Relaxed structures from a DFT study of P on Zr's site in ZrSiO4 (I41/amd)

They can include metastable forms and reference structures, such as a clean host or a free molecule. Learned potentials proposed many of the starting structures, and made any amorphous part.

A periodic cell (O64PSi16Zr15, charge -1), relaxed in r2SCAN:
96
Lattice="6.6226 -6.6226 5.988 6.6226 6.6226 5.988 -6.6226 -6.6226 5.988" pbc="T T T"
O -1.228 -1.577 2.657
O 1.22 -1.576 2.658
Si -0.003 -1.605 3.721
Zr 3.318 1.692 3.742
O 3.301 -2.853 4.163
O 3.345 -0.416 4.191
O 0.001 -2.833 4.784
O 0.005 -0.393 4.798
Zr -0.02 -4.918 5.233
Si 3.324 -1.648 5.254
O 4.494 1.714 5.648
O -2.116 -4.95 5.663
O -4.557 -4.927 5.659
O 2.069 -4.942 5.664
O 4.51 -4.938 5.657
O 2.063 1.672 5.668
O 2.063 -1.621 6.293
O 4.46 -1.729 6.408
Si -3.338 -4.948 6.731
Si 3.292 -4.947 6.73
Zr -0.011 -1.635 6.723
Si 3.292 1.68 6.729
Zr 6.607 5.014 6.709
O 6.606 -6.07 7.133
O -0.015 -3.723 7.134
O -0.018 -6.155 7.163
O 6.511 -3.611 7.239
P 6.445 -1.913 7.169
O 6.567 0.561 7.153
O 6.612 3.001 7.207
O -3.341 -6.168 7.805
O 3.293 -6.167 7.798
O -3.317 -3.741 7.809
O 3.284 -3.737 7.813
O 3.305 0.459 7.798
O 3.29 2.898 7.802
Zr 3.291 -8.252 8.222
Zr -3.308 -8.25 8.237
Si -0.02 -4.929 8.234
Zr 3.242 -1.637 8.21
Si 6.598 1.738 8.226
Si 6.586 -4.921 8.26
O -1.226 -8.274 8.634
O 1.21 -8.274 8.64
O 5.449 -1.719 8.621
O -1.244 -1.638 8.641
O 7.789 -1.72 8.658
O 1.191 -1.641 8.657
O -1.257 -4.895 9.273
O 1.217 -4.894 9.273
O 5.371 -4.936 9.32
O 7.821 -4.901 9.299
O 5.385 1.724 9.323
O 7.817 1.708 9.315
Zr 3.262 -4.947 9.731
Si -0.039 -1.652 9.731
Zr 3.301 1.689 9.721
Zr 9.905 1.672 9.723
Si -0.008 -8.26 9.752
Si 6.634 -1.641 9.786
O 3.33 -9.471 10.13
O 3.294 -7.036 10.146
O 9.896 -2.85 10.144
O 3.324 -2.842 10.14
O 3.34 -0.414 10.133
O 9.874 -0.408 10.14
O -0.021 -6.932 10.619
O -0.026 -9.583 10.652
O -0.026 -2.858 10.81
O 6.588 -2.855 10.836
O -0.025 -0.41 10.782
O 6.591 -0.396 10.791
Zr -0.025 -11.525 11.167
Si 3.322 -8.26 11.225
Zr 6.603 -4.953 11.24
Si 3.307 -1.626 11.216
Si 9.906 -1.628 11.208
Zr -0.024 -5.042 11.271
O 2.086 -4.913 11.637
O 4.518 -4.944 11.661
O 4.594 -8.239 12.249
O 2.084 -1.61 12.278
O 4.521 -1.627 12.294
O 8.686 -1.632 12.284
O 11.125 -1.611 12.282
O 2.199 -8.304 12.351
Si 3.289 -4.935 12.72
Zr 6.608 -1.629 12.766
O 6.611 -6.172 13.13
O 6.605 -3.737 13.157
O 3.287 -6.148 13.793
O 3.288 -3.715 13.792
Zr 3.281 -8.258 14.149
Si 6.606 -4.965 14.213
O 5.374 -5.001 15.263
O 7.838 -4.999 15.264

A periodic cell (O64PSi16Zr15, charge -3), relaxed in r2SCAN:
96
Lattice="6.6226 -6.6226 5.988 6.6226 6.6226 5.988 -6.6226 -6.6226 5.988" pbc="T T T"
O -1.28 -1.477 2.668
O 1.3 -1.485 2.669
Si 0.012 -1.926 3.657
Zr 3.3 1.682 3.759
O 3.336 -2.854 4.22
O 3.356 -0.409 4.189
O 0.021 -0.562 4.77
O 0.059 -2.899 5.042
Zr -0.003 -5.021 5.336
Si 3.328 -1.613 5.261
O -4.514 -4.98 5.66
O -2.089 -4.971 5.718
O 2.081 -4.97 5.717
O 4.506 -4.974 5.666
O 2.064 1.65 5.689
O 4.483 1.681 5.652
O 2.131 -1.636 6.355
O 4.519 -1.525 6.383
Zr -0.004 -1.67 6.74
Zr 6.615 4.989 6.703
Si -3.325 -4.96 6.757
Si 3.316 -4.945 6.758
Si 3.298 1.666 6.75
P 6.246 -1.22 6.891
O 6.324 0.308 7.046
O 6.624 2.818 7.049
O 6.577 -3.864 7.145
O 6.636 -6.258 7.166
O -0.002 -6.221 7.22
O 0.001 -3.779 7.24
O -3.309 -6.18 7.818
O 3.286 -6.161 7.824
O -3.321 -3.755 7.833
O 3.338 -3.719 7.819
O 3.302 0.456 7.832
O 3.331 2.89 7.813
Zr -3.319 -8.256 8.238
Zr 3.327 -8.253 8.241
Si 6.609 -5.028 8.228
Si -0.003 -4.997 8.292
Zr 3.284 -1.632 8.262
O -1.223 -8.305 8.62
O 1.229 -8.306 8.624
O -1.239 -1.652 8.657
O 1.219 -1.651 8.693
O 5.425 -1.558 8.651
Si 6.62 2.586 8.662
O 7.957 -1.63 8.871
O -1.244 -4.962 9.324
O 1.238 -4.955 9.324
O 5.389 -5.041 9.32
O 7.828 -5.007 9.32
O 5.39 1.732 9.391
O 7.841 1.701 9.37
Si 0.005 -8.316 9.712
Si -0.034 -1.658 9.737
Zr 3.303 -4.983 9.756
Si 6.645 -1.666 9.752
Zr 9.921 1.646 9.75
Zr 3.32 1.68 9.753
O 3.334 -9.48 10.164
O 3.283 -7.046 10.164
O 3.339 -2.87 10.159
O 9.963 -2.888 10.18
O 3.324 -0.433 10.165
O 9.97 -0.409 10.188
O -0.023 -9.624 10.606
O -0.028 -7.006 10.619
O -0.025 -2.888 10.789
O 6.544 -2.921 10.79
O -0.018 -0.437 10.809
O 6.574 -0.47 10.866
Zr 6.605 -5.097 11.204
Si 3.314 -1.654 11.232
Si 9.931 -1.652 11.216
Zr -0.006 -11.502 11.281
Si 3.328 -8.26 11.252
Zr -0.037 -5.049 11.274
O 2.078 -4.98 11.669
O 4.51 -4.974 11.675
O 4.594 -8.266 12.273
O 2.082 -1.663 12.272
O 8.703 -1.657 12.277
O 11.141 -1.653 12.3
O 4.518 -1.65 12.308
O 2.188 -8.241 12.359
Si 3.284 -4.959 12.748
Zr 6.615 -1.714 12.736
O 6.625 -6.202 13.133
O 6.612 -3.779 13.148
O 3.31 -6.157 13.828
O 3.266 -3.724 13.804
Zr 3.236 -8.261 14.171
Si 6.618 -4.992 14.23
O 5.376 -5.021 15.265
O 7.865 -5.019 15.261

A periodic cell (O64PSi16Zr15, charge -2, atomic moments summing to 0.6 μB), relaxed in r2SCAN:
96
Lattice="6.6226 -6.6226 5.988 6.6226 6.6226 5.988 -6.6226 -6.6226 5.988" pbc="T T T"
O -1.24 -1.662 2.707
O 1.222 -1.662 2.71
Si -0.012 -1.668 3.762
Zr 3.332 1.641 3.753
O 3.29 -2.893 4.168
O 3.328 -0.456 4.163
O -0.032 -2.897 4.816
O -0.033 -0.448 4.833
Zr 0.004 -4.992 5.26
Si 3.287 -1.673 5.257
O -4.511 -5.007 5.666
O -2.083 -4.973 5.684
O 2.097 -4.985 5.685
O 4.529 -4.989 5.669
O 2.096 1.631 5.68
O 4.528 1.643 5.67
O 2.012 -1.657 6.261
O 4.443 -1.694 6.354
P 6.942 -1.729 6.496
Si 3.319 1.638 6.748
Zr 6.634 4.934 6.744
Si -3.307 -4.982 6.75
Si 3.322 -4.986 6.751
Zr 0 -1.672 6.757
O 6.66 -3.925 7.087
O 0.001 -3.764 7.135
O 6.691 0.532 7.099
O 6.619 -6.292 7.208
O -0.004 -6.201 7.216
O 6.618 2.934 7.24
O -3.292 -6.204 7.818
O 3.317 -6.211 7.817
O -3.343 -3.761 7.817
O 3.327 -3.777 7.824
O 3.303 0.434 7.83
O 3.326 2.862 7.815
Zr -3.31 -8.299 8.247
Zr 3.311 -8.297 8.235
Si 6.631 -5.034 8.24
Zr 3.422 -1.676 8.206
Si 6.639 1.652 8.237
Si 0.001 -4.948 8.252
O -1.226 -8.393 8.641
O 1.227 -8.348 8.619
O -1.197 -1.683 8.674
O 1.245 -1.679 8.653
O 5.314 -1.654 8.882
O 8.001 -1.634 8.9
O 5.409 -4.99 9.317
O 7.848 -5.01 9.324
O 1.252 -4.863 9.274
O -1.253 -4.849 9.269
O 5.415 1.616 9.319
O 7.848 1.643 9.336
Si 0.004 -8.252 9.701
Zr 3.3 -4.956 9.736
Si 0.038 -1.679 9.735
Si 6.646 -1.661 9.746
Zr 3.317 1.614 9.742
Zr 9.94 1.643 9.75
O 3.299 -9.522 10.171
O 3.261 -7.076 10.174
O 3.285 -2.908 10.195
O 9.998 -2.903 10.2
O 3.268 -0.43 10.197
O 10.03 -0.431 10.203
O -0.016 -6.833 10.406
O 0.104 -9.461 10.809
O 0.023 -2.882 10.83
O 6.648 -2.894 10.84
O 0.019 -0.449 10.8
O 6.641 -0.448 10.865
Si 3.299 -8.301 11.232
Zr 0.006 -5.003 11.249
Zr 6.628 -4.973 11.237
Si 3.309 -1.67 11.233
Si 9.968 -1.668 11.246
Zr 0.008 -11.613 11.264
O 2.114 -4.976 11.65
O 4.541 -4.993 11.671
O 2.063 -8.337 12.327
O 4.491 -8.286 12.32
O 2.108 -1.673 12.332
O 4.535 -1.67 12.3
O 8.735 -1.665 12.297
O 11.167 -1.677 12.335
Si 3.316 -4.992 12.735
Zr 6.629 -1.676 12.722
O 6.636 -3.775 13.148
O 6.611 -6.199 13.173
O 3.315 -6.206 13.813
O 3.306 -3.771 13.804
Si 6.629 -4.976 14.238
Zr 3.304 -8.3 14.291
O 7.853 -4.969 15.299
O 5.407 -4.943 15.305

A periodic cell (O64PSi16Zr15, atomic moments summing to 0.8 μB), relaxed in r2SCAN:
96
Lattice="6.6226 -6.6226 5.988 6.6226 6.6226 5.988 -6.6226 -6.6226 5.988" pbc="T T T"
O -1.252 -1.655 2.673
O 1.189 -1.655 2.654
Si -0.029 -1.646 3.732
Zr 3.315 1.656 3.755
O 3.294 -2.847 4.158
O 3.277 -0.418 4.153
O -0.043 -2.866 4.801
O -0.043 -0.426 4.805
Si 3.295 -1.63 5.247
Zr 0.01 -4.941 5.255
O -4.509 -4.966 5.662
O -2.077 -4.92 5.669
O 2.1 -4.949 5.684
O 4.54 -4.937 5.673
O 2.106 1.691 5.681
O 4.552 1.651 5.673
O 2.015 -1.64 6.266
O 4.441 -1.61 6.355
Si -3.301 -4.929 6.741
Si 3.327 -4.95 6.75
Zr 0.003 -1.63 6.718
Si 3.332 1.685 6.748
Zr 6.622 5.004 6.739
O -0.01 -3.702 7.145
O 6.628 2.735 7.136
O 0.001 -6.142 7.171
O 6.618 -6.12 7.18
O 6.767 -3.632 7.184
P 7.04 -1.452 7.211
O 6.826 0.213 7.255
O 3.332 -6.172 7.825
O -3.298 -6.148 7.815
O -3.332 -3.697 7.81
O 3.312 -3.735 7.821
O 3.303 0.472 7.82
O 3.338 2.906 7.829
Zr -3.311 -8.256 8.233
Si 0.004 -4.912 8.227
Si 6.654 -4.878 8.234
Zr 3.358 -1.63 8.161
Zr 3.272 -8.256 8.259
Si 6.666 1.575 8.255
O 1.195 -8.235 8.644
O 1.251 -1.624 8.647
O 5.469 -1.596 8.634
O -1.239 -8.237 8.655
O -1.171 -1.623 8.681
O 7.816 -1.612 8.661
O -1.227 -4.868 9.284
O 1.235 -4.869 9.282
O 5.42 -4.898 9.306
O 7.855 -4.943 9.338
O 5.422 1.577 9.29
O 7.867 1.639 9.332
Zr 3.325 -4.925 9.734
Zr 3.303 1.658 9.739
Zr 9.966 1.697 9.749
Si -0.022 -8.242 9.761
Si 0.071 -1.61 9.756
Si 6.561 -1.64 9.811
O 3.188 -9.47 10.221
O 3.216 -7.028 10.204
O 3.357 -2.853 10.157
O 9.931 -2.847 10.169
O 3.351 -0.414 10.158
O 9.936 -0.423 10.173
O 0.017 -9.566 10.637
O 0.016 -6.926 10.666
O 6.64 -2.869 10.825
O 0.027 -2.837 10.821
O 0.027 -0.402 10.835
O 6.647 -0.418 10.841
Zr 0.021 -11.475 11.24
Zr 0.016 -4.971 11.164
Zr 6.63 -4.965 11.237
Si 3.323 -1.633 11.225
Si 3.179 -8.24 11.271
Si 9.938 -1.636 11.258
O 4.539 -4.959 11.66
O 2.1 -4.95 11.653
O 4.409 -8.255 12.334
O 2.1 -1.639 12.301
O 4.541 -1.633 12.303
O 8.716 -1.637 12.32
O 11.162 -1.642 12.312
O 1.929 -8.177 12.431
Si 3.316 -4.955 12.731
Zr 6.619 -1.635 12.787
O 6.614 -6.176 13.138
O 6.627 -3.738 13.165
O 3.299 -6.182 13.807
O 3.318 -3.735 13.803
Si 6.629 -4.966 14.231
Zr 3.444 -8.255 14.299
O 5.395 -5.005 15.28
O 7.862 -5.005 15.28

A periodic cell (O64PSi16Zr15, charge +1), relaxed in HSE06:
96
Lattice="6.6226 -6.6226 5.988 6.6226 6.6226 5.988 -6.6226 -6.6226 5.988" pbc="T T T"
O -1.258 -1.648 2.623
O 1.154 -1.648 2.582
Si -0.043 -1.648 3.688
Zr 3.311 1.649 3.729
O 3.265 -2.858 4.121
O 3.266 -0.437 4.122
O -0.046 -2.867 4.759
O -0.046 -0.429 4.76
Zr -0.008 -4.947 5.233
Si 3.296 -1.648 5.223
O 2.093 -4.968 5.648
O -4.535 -4.943 5.626
O -2.104 -4.928 5.637
O 4.53 -4.915 5.63
O 4.53 1.619 5.63
O 2.093 1.672 5.648
O 2.02 -1.647 6.257
O 4.434 -1.647 6.348
Si 3.322 -4.961 6.717
Si -3.327 -4.933 6.714
Zr 0.008 -1.647 6.667
Si 3.322 1.666 6.717
Zr 6.613 4.978 6.704
O 6.615 -5.857 7.096
O -0.021 -3.709 7.098
O 6.615 2.56 7.095
O -0.013 -6.143 7.151
O 6.779 -3.266 7.257
O 6.779 -0.03 7.258
P 7.066 -1.648 7.448
O -3.329 -6.151 7.793
O 3.332 -6.175 7.812
O -3.344 -3.708 7.795
O 3.301 -3.747 7.791
O 3.301 0.451 7.792
O 3.332 2.88 7.813
Zr 3.33 -1.648 8.131
Zr -3.326 -8.27 8.202
Zr 3.25 -8.27 8.245
Si -0.009 -4.909 8.195
Si 6.64 -4.711 8.226
Si 6.639 1.415 8.226
O -1.257 -8.27 8.621
O 1.171 -8.27 8.611
O -1.139 -1.648 8.642
O 1.257 -1.648 8.624
O 5.639 -1.649 8.582
O 7.924 -1.649 8.818
O -1.236 -4.857 9.253
O 1.219 -4.858 9.252
O 5.41 -4.794 9.275
O 7.841 -4.818 9.303
O 5.41 1.499 9.275
O 7.84 1.522 9.303
Si -0.045 -8.27 9.731
Zr 3.3 -4.94 9.711
Si 0.082 -1.647 9.737
Zr 3.299 1.645 9.712
Zr 9.934 1.679 9.718
Si 6.614 -1.648 9.893
O 3.371 -2.856 10.114
O 3.371 -0.439 10.114
O 3.141 -9.482 10.195
O 3.141 -7.059 10.196
O 9.986 -2.859 10.163
O 9.986 -0.436 10.163
O -0.016 -9.602 10.6
O -0.016 -6.938 10.6
O 0.023 -2.851 10.829
O 0.023 -0.443 10.828
O 6.608 -2.874 10.882
O 6.608 -0.422 10.881
Zr -0.002 -11.524 11.11
Zr -0.001 -5.016 11.108
Zr 6.614 -4.972 11.221
Si 3.32 -1.648 11.198
Si 9.956 -1.648 11.248
Si 3.083 -8.271 11.271
O 2.087 -4.976 11.614
O 4.518 -4.991 11.625
O 4.323 -8.271 12.321
O 2.083 -1.647 12.262
O 4.515 -1.648 12.299
O 8.723 -1.648 12.302
O 11.172 -1.648 12.312
O 1.784 -8.271 12.451
Si 3.295 -4.985 12.702
Zr 6.599 -1.648 12.801
O 6.602 -6.209 13.086
O 6.611 -3.775 13.139
O 3.278 -6.21 13.783
O 3.294 -3.767 13.781
Si 6.614 -5.008 14.183
Zr 3.497 -8.27 14.304
O 5.387 -5.06 15.241
O 7.841 -5.06 15.24

A periodic cell (O64PSi16Zr15, net moment 1 μB), relaxed in HSE06:
96
Lattice="6.6226 -6.6226 5.988 6.6226 6.6226 5.988 -6.6226 -6.6226 5.988" pbc="T T T"
O -1.225 -1.701 2.676
O 1.206 -1.701 2.68
Zr 3.269 1.689 3.724
Si -0.009 -1.687 3.754
O 3.329 -0.413 4.132
O 3.389 -2.851 4.176
O 0 -2.905 4.819
O 0 -0.474 4.838
Zr -0.023 -5.006 5.218
Si 3.396 -1.61 5.212
O -4.54 -4.967 5.648
O 4.49 -4.974 5.649
O -2.111 -4.946 5.642
O 2.064 -4.939 5.639
O 4.522 1.648 5.649
O 2.084 1.662 5.655
O 4.762 -1.449 6.21
P 6.423 -1.233 6.241
O 2.25 -1.649 6.342
Si -3.33 -4.951 6.723
Si 3.281 -4.945 6.726
Zr -0.042 -1.656 6.738
Si 3.3 1.661 6.731
Zr 6.596 4.972 6.755
O 6.523 0.276 7.018
O -0.019 -6.179 7.139
O 6.577 -3.863 7.114
O -0.014 -3.74 7.145
O 6.598 2.745 7.121
O 6.606 -6.271 7.202
O -3.33 -6.174 7.794
O 3.276 -6.167 7.797
O -3.345 -3.742 7.805
O 3.317 -3.73 7.807
O 3.296 0.449 7.814
O 3.304 2.88 7.806
Zr -3.34 -8.269 8.217
Zr 3.309 -8.271 8.223
Si -0.02 -4.959 8.204
Si 6.597 -4.997 8.229
Si 6.583 1.522 8.192
Zr 3.321 -1.638 8.305
O -1.235 -8.258 8.612
O 1.21 -8.265 8.629
O -1.25 -1.628 8.622
O 1.177 -1.628 8.634
O 5.269 -1.64 8.802
O 7.91 -1.638 8.831
O 7.808 1.534 9.245
O -1.228 -4.958 9.294
O 1.187 -4.963 9.298
O 5.388 -5.006 9.329
O 7.81 -4.991 9.322
O 5.377 1.56 9.263
Si -0.016 -8.344 9.643
Zr 3.311 -4.963 9.718
Si 6.586 -1.677 9.708
Si -0.045 -1.586 9.704
Zr 9.933 1.646 9.723
Zr 3.266 1.671 9.726
O 3.245 -9.475 10.148
O 3.289 -7.049 10.116
O 3.214 -2.877 10.174
O 9.969 -2.88 10.166
O 3.214 -0.425 10.177
O 9.969 -0.42 10.166
O -0.061 -9.422 10.829
O -0.04 -7.08 10.785
O 6.581 -2.891 10.817
O -0.032 -2.823 10.785
O 6.579 -0.463 10.83
O -0.032 -0.409 10.817
Zr -0.025 -4.825 11.147
Si 3.227 -8.245 11.224
Zr 6.6 -4.968 11.23
Si 3.255 -1.651 11.236
Si 9.932 -1.649 11.219
Zr -0.027 -11.547 11.305
O 2.044 -4.983 11.646
O 4.487 -4.954 11.642
O 4.46 -8.281 12.286
O 1.983 -8.134 12.273
O 2.049 -1.666 12.322
O 4.481 -1.654 12.297
O 8.71 -1.651 12.289
O 11.139 -1.663 12.316
Si 3.272 -4.956 12.72
Zr 6.602 -1.66 12.663
O 6.605 -6.174 13.144
O 6.599 -3.741 13.143
O 3.305 -6.16 13.804
O 3.264 -3.737 13.797
Zr 3.186 -8.257 14.208
Si 6.6 -4.955 14.225
O 5.383 -4.929 15.296
O 7.817 -4.922 15.296

A periodic cell (O64PSi16Zr15, charge -1), relaxed in HSE06:
96
Lattice="6.6226 -6.6226 5.988 6.6226 6.6226 5.988 -6.6226 -6.6226 5.988" pbc="T T T"
O -1.237 -1.597 2.675
O 1.203 -1.603 2.685
Zr 3.35 1.638 3.749
Si -0.024 -1.627 3.751
O 3.255 -2.882 4.14
O 3.304 -0.454 4.151
O -0.054 -2.856 4.81
O -0.06 -0.406 4.814
Zr 0.009 -4.969 5.246
Si 3.245 -1.672 5.243
O -4.514 -4.982 5.647
O -2.085 -4.979 5.666
O 2.123 -4.983 5.663
O 4.567 -4.943 5.675
O 2.087 1.637 5.663
O 4.514 1.657 5.651
O 1.97 -1.638 6.246
O 4.393 -1.736 6.341
P 6.943 -2.105 6.477
Si -3.302 -4.982 6.737
Si 3.336 -4.976 6.743
Zr -0.021 -1.657 6.743
Si 3.311 1.644 6.733
Zr 6.629 4.968 6.751
O 6.628 -6.124 7.134
O -0.007 -3.763 7.134
O 6.822 -3.724 7.055
O 6.666 0.591 7.11
O 0.009 -6.197 7.183
O 6.615 2.997 7.244
O -3.302 -6.199 7.809
O 3.335 -6.199 7.815
O -3.311 -3.77 7.82
O 3.298 -3.776 7.825
O 3.298 0.444 7.822
O 3.322 2.869 7.797
Zr -3.321 -8.29 8.242
Zr 3.311 -8.289 8.222
Si 0.008 -4.959 8.241
Si 6.667 -4.921 8.221
Zr 3.409 -1.673 8.19
Si 6.634 1.704 8.234
O 1.219 -8.338 8.625
O 1.222 -1.681 8.635
O -1.224 -8.351 8.668
O -1.215 -1.682 8.668
O 7.94 -1.706 8.798
O 5.296 -1.683 8.864
O -1.229 -4.93 9.283
O 1.243 -4.917 9.282
O 5.426 -4.875 9.254
O 7.863 -4.941 9.299
O 5.419 1.659 9.328
O 7.843 1.692 9.337
Si 0.012 -8.21 9.7
Zr 3.289 -4.949 9.728
Si 0.026 -1.707 9.721
Si 6.628 -1.649 9.726
Zr 3.34 1.614 9.719
Zr 9.919 1.66 9.731
O 3.332 -9.528 10.123
O 3.234 -7.09 10.179
O 3.269 -2.9 10.188
O 9.988 -2.883 10.18
O 3.267 -0.427 10.187
O 9.988 -0.43 10.175
O 0.049 -6.934 10.619
O 0.014 -2.88 10.837
O 6.649 -2.863 10.845
O 0.017 -0.459 10.785
O 6.656 -0.43 10.831
O 0.115 -9.424 10.868
Zr 0.023 -11.686 11.174
Si 3.285 -8.337 11.206
Zr 6.627 -4.943 11.225
Si 3.306 -1.664 11.228
Si 9.958 -1.656 11.238
Zr 0.009 -5.02 11.294
O 2.121 -4.953 11.64
O 4.542 -4.993 11.64
O 2.01 -8.534 12.265
O 4.44 -8.279 12.328
O 2.101 -1.651 12.329
O 4.528 -1.662 12.306
O 8.737 -1.657 12.304
O 11.167 -1.64 12.316
Si 3.323 -4.991 12.719
Zr 6.627 -1.659 12.704
O 6.625 -3.758 13.135
O 6.6 -6.186 13.156
O 3.294 -6.21 13.797
O 3.328 -3.775 13.798
Si 6.623 -4.965 14.212
Zr 3.285 -8.304 14.285
O 7.834 -4.959 15.296
O 5.419 -4.942 15.309

A periodic cell (O64PSi16Zr15, charge -2, net moment 1 μB), relaxed in HSE06:
96
Lattice="6.6226 -6.6226 5.988 6.6226 6.6226 5.988 -6.6226 -6.6226 5.988" pbc="T T T"
O -1.25 -1.609 2.684
O 1.204 -1.61 2.68
Si -0.025 -1.631 3.74
Zr 3.345 1.645 3.747
O 3.286 -2.877 4.141
O 3.308 -0.449 4.154
O -0.045 -2.859 4.802
O -0.047 -0.406 4.798
Zr 0.005 -4.967 5.242
Si 3.263 -1.668 5.247
O -4.513 -4.973 5.644
O -2.088 -4.964 5.666
O 2.115 -4.979 5.664
O 4.55 -4.94 5.664
O 2.098 1.648 5.664
O 4.523 1.647 5.654
O 1.978 -1.649 6.241
O 4.391 -1.708 6.368
Si -3.308 -4.97 6.735
Si 3.333 -4.972 6.739
P 6.927 -1.958 6.737
Zr -0.016 -1.659 6.729
Si 3.32 1.647 6.735
Zr 6.624 4.983 6.741
O 6.626 -6.124 7.147
O -0.003 -3.755 7.135
O 6.787 -3.702 7.073
O 6.674 0.576 7.103
O 0.008 -6.173 7.167
O 6.617 2.99 7.23
O -3.314 -6.19 7.805
O 3.334 -6.192 7.816
O -3.307 -3.766 7.826
O 3.303 -3.772 7.823
O 3.32 0.444 7.817
O 3.318 2.869 7.806
Zr -3.31 -8.284 8.229
Zr 3.288 -8.284 8.232
Si 0.008 -4.955 8.237
Si 6.662 -4.91 8.214
Zr 3.404 -1.665 8.202
Si 6.635 1.705 8.224
O -1.234 -8.28 8.599
O 1.211 -8.285 8.584
O 1.233 -1.671 8.635
O -1.191 -1.673 8.655
O 5.308 -1.683 8.895
O 8.035 -1.669 8.984
O -1.231 -4.927 9.276
O 1.245 -4.917 9.277
O 5.426 -4.88 9.266
O 7.858 -4.924 9.307
O 5.416 1.66 9.316
O 7.843 1.68 9.331
Si -0.009 -8.295 9.691
Zr 3.295 -4.952 9.731
Si 0.037 -1.693 9.73
Zr 3.323 1.622 9.723
Zr 9.937 1.653 9.728
Si 6.638 -1.647 9.768
O 3.268 -9.515 10.152
O 3.224 -7.081 10.192
O 3.261 -2.901 10.183
O 10.047 -2.894 10.197
O 3.272 -0.425 10.183
O 10.042 -0.421 10.195
O 0.015 -9.691 10.478
O 0.025 -6.964 10.563
O 0.015 -2.889 10.825
O 0.016 -0.465 10.804
O 6.629 -2.867 10.875
O 6.622 -0.422 10.86
Zr 0.015 -11.6 11.149
Si 3.255 -8.318 11.244
Zr 6.628 -4.945 11.229
Si 3.299 -1.664 11.222
Si 9.97 -1.657 11.24
Zr 0.01 -5.06 11.259
O 2.116 -4.959 11.636
O 4.537 -4.99 11.644
O 4.468 -8.282 12.312
O 2.099 -1.651 12.324
O 4.517 -1.664 12.293
O 8.737 -1.655 12.288
O 11.16 -1.645 12.339
O 2.048 -8.442 12.385
Si 3.316 -4.989 12.721
Zr 6.619 -1.652 12.725
O 6.612 -6.194 13.11
O 6.624 -3.771 13.158
O 3.285 -6.207 13.795
O 3.322 -3.77 13.794
Si 6.624 -5.004 14.208
Zr 3.32 -8.294 14.297
O 5.387 -5.072 15.253
O 7.861 -5.08 15.251

A periodic cell (O64PSi16Zr15, charge -3), relaxed in HSE06:
96
Lattice="6.6226 -6.6226 5.988 6.6226 6.6226 5.988 -6.6226 -6.6226 5.988" pbc="T T T"
O -1.272 -1.627 2.694
O 1.184 -1.628 2.676
Si -0.042 -1.646 3.741
Zr 3.361 1.654 3.746
O 3.279 -2.875 4.132
O 3.293 -0.446 4.137
O -0.062 -2.878 4.795
O -0.062 -0.413 4.789
Zr 0.001 -5.023 5.215
Si 3.237 -1.662 5.23
O -4.529 -4.952 5.66
O -2.1 -4.966 5.657
O 2.125 -5.006 5.653
O 4.563 -4.887 5.681
O 4.538 1.602 5.67
O 2.11 1.673 5.651
O 1.933 -1.65 6.194
O 4.337 -1.679 6.368
Si -3.313 -4.966 6.735
Si 3.335 -4.968 6.738
Zr -0.027 -1.667 6.709
Si 3.321 1.652 6.736
Zr 6.598 4.968 6.731
O 0.005 -6.194 7.131
O 6.615 -6.163 7.146
O -0.002 -3.773 7.123
O 6.753 -3.753 7.107
P 6.874 -1.97 7.066
O 6.692 0.534 7.131
O 6.607 2.96 7.215
O -3.316 -6.193 7.792
O 3.337 -6.192 7.814
O -3.292 -3.772 7.839
O 3.284 -3.775 7.827
O 3.283 0.459 7.824
O 3.321 2.877 7.805
Zr -3.312 -8.284 8.22
Zr 3.267 -8.282 8.221
Si 0.009 -4.977 8.215
Si 6.653 -4.964 8.223
Zr 3.371 -1.655 8.199
Si 6.635 1.691 8.224
O 1.199 -8.292 8.544
O -1.244 -8.293 8.579
O -1.151 -1.679 8.63
O 1.239 -1.674 8.625
O 5.17 -1.615 8.975
O -1.224 -4.959 9.261
O 7.862 -4.958 9.3
O 1.241 -4.937 9.261
O 5.412 -4.926 9.267
O 5.405 1.664 9.303
O 7.848 1.68 9.324
O 8.36 -1.532 9.385
Si 6.726 -1.674 9.532
Si -0.012 -8.297 9.667
Zr 3.284 -4.956 9.732
Si 0.056 -1.69 9.731
Zr 3.305 1.631 9.73
Zr 9.957 1.647 9.731
O 3.205 -9.508 10.187
O 3.172 -7.082 10.219
O 3.205 -2.913 10.197
O 10.207 -2.923 10.222
O 3.183 -0.4 10.209
O 10.29 -0.361 10.239
O 0.033 -9.651 10.518
O 0.026 -6.964 10.538
O 6.632 -2.885 10.748
O 0.022 -2.897 10.813
O 0.027 -0.456 10.793
O 6.59 -0.439 10.766
Zr 0.01 -11.551 11.149
Zr 6.627 -4.926 11.201
Si 3.273 -1.66 11.214
Si 9.976 -1.638 11.193
Si 3.186 -8.313 11.292
Zr 0.01 -5.103 11.252
O 2.106 -4.974 11.647
O 4.529 -4.979 11.634
O 8.738 -1.64 12.246
O 4.468 -8.28 12.29
O 2.088 -1.661 12.336
O 4.508 -1.666 12.264
O 11.141 -1.657 12.356
O 2.058 -8.415 12.528
Zr 6.616 -1.652 12.61
Si 3.318 -4.983 12.719
O 6.612 -6.183 13.103
O 6.628 -3.756 13.105
O 3.322 -6.189 13.805
O 3.315 -3.762 13.784
Si 6.628 -4.976 14.182
Zr 3.402 -8.282 14.31
O 5.4 -5.005 15.236
O 7.856 -5.036 15.237
